Relaxed structures: PtMoSe4

In PtMoSe4, every Se atom was replaced by S or Te. Each began in the structure of PtMoSe4, and the atoms and the lattice relaxed within its symmetry.

PtMoSe4 (C2/m), unstable to distortion according to a learned potential, relaxed in rev-vdW-DF2 (VASP):
{"group": "C2/m", "cell": {"a": 12.63, "b": 3.525, "c": 6.553, "beta": 119.72}, "sites": [["Mo", "2a", 0, 0, 0], ["Pt", "2d", 0, 0.5, 0.5], ["Se", "4i", 0.1291, 0, 0.8005], ["Se", "4i", 0.1315, 0.5, 0.3014]]}

PtMoS4 (C2/m), unstable to distortion according to a learned potential, relaxed in rev-vdW-DF2 (VASP):
{"group": "C2/m", "cell": {"a": 12.083, "b": 3.396, "c": 6.227, "beta": 119.6}, "sites": [["Mo", "2a", 0, 0, 0], ["Pt", "2d", 0, 0.5, 0.5], ["S", "4i", 0.1255, 0, 0.7953], ["S", "4i", 0.1283, 0.5, 0.298]]}

PtMoTe4 (C2/m), unstable to distortion according to a learned potential, relaxed in rev-vdW-DF2 (VASP):
{"group": "C2/m", "cell": {"a": 13.371, "b": 3.738, "c": 7.098, "beta": 119.53}, "sites": [["Mo", "2a", 0, 0, 0], ["Pt", "2d", 0, 0.5, 0.5], ["Te", "4i", 0.1287, 0, 0.7991], ["Te", "4i", 0.1323, 0.5, 0.3014]]}

PtMoS4 (C2/m), held on the lattice of PtMoSe4, relaxed in r2SCAN+rVV10 (VASP):
{"group": "C2/m", "cell": {"a": 12.816, "b": 3.534, "c": 6.496, "beta": 119.18}, "sites": [["Mo", "2a", 0, 0, 0], ["Pt", "2d", 0, 0.5, 0.5], ["S", "4i", 0.1096, 0, 0.778], ["S", "4i", 0.1135, 0.5, 0.2847]]}

PtMoS4 (C2/m), held on the lattice of PtMoSe4, relaxed in rev-vdW-DF2 (VASP):
{"group": "C2/m", "cell": {"a": 12.633, "b": 3.524, "c": 6.553, "beta": 119.73}, "sites": [["Mo", "2a", 0, 0, 0], ["Pt", "2d", 0, 0.5, 0.5], ["S", "4i", 0.1123, 0, 0.7821], ["S", "4i", 0.1163, 0.5, 0.2865]]}
